Crystal record: Sc4Bi3Te (Cmmm)

The starting structure is a calculated one from the Alexandria database (agm006019547).

PBEsol: plane-wave DFT (GPAW), gave the structure
PET-OMat-S: machine-learned potential, relaxed for itself
r2SCAN: meta-GGA DFT (VASP), relaxed for itself

Computing times, on virtual CPUs of a shared Intel Xeon server
Method | k-points | One run
PBEsol (GPAW) | 5×5×9 | 2.7 min on 6 CPUs
r2SCAN (VASP) | 5×5×9 | not given
TM (VASP) | 5×5×9 | not given
PET-OMat-S | n/a | under 1 s on 1 CPU
One run is the wall time to compute the 8-atom cell from scratch, at fixed geometry with those k-points, plus any analysis of its bands, orbitals and charges, which differs between methods.

The density of states is a broadened average over interpolated bands, and can be 20% or more from the value at the Fermi level itself.

data_Sc4Bi3Te
_symmetry_space_group_name_H-M 'Cmmm'
_symmetry_Int_Tables_number 65
_cell_length_a 8.349
_cell_length_b 11.807
_cell_length_c 4.175
_cell_angle_alpha 90
_cell_angle_beta 90
_cell_angle_gamma 90
loop_
_atom_site_label
_atom_site_fract_x
_atom_site_fract_y
_atom_site_fract_z
Sc1 0.2507 0 0
Sc2 0 0.2501 0.5
Te1 0 0 0.5
Bi1 0 0.5 0.5
Bi2 0.25 0.25 0

Property | Method and value
Formation energy (eV/atom) | PBEsol gives −0.866, PET-OMat-S gives −0.770, r2SCAN gives −0.981
Volume per atom (Å³) | PBEsol gives 25.72, PET-OMat-S gives 27.05, r2SCAN gives 26.79
Bulk modulus (GPa) | PET-OMat-S gives 58
Density of states at E_F (states/eV per atom) | PBEsol gives 0.36, r2SCAN gives 0.35

It has no band gap in PBEsol, and the states at the Fermi level are mainly Sc d.

At 0 K, PET-OMat-S finds no imaginary vibration in a supercell of 16 atoms.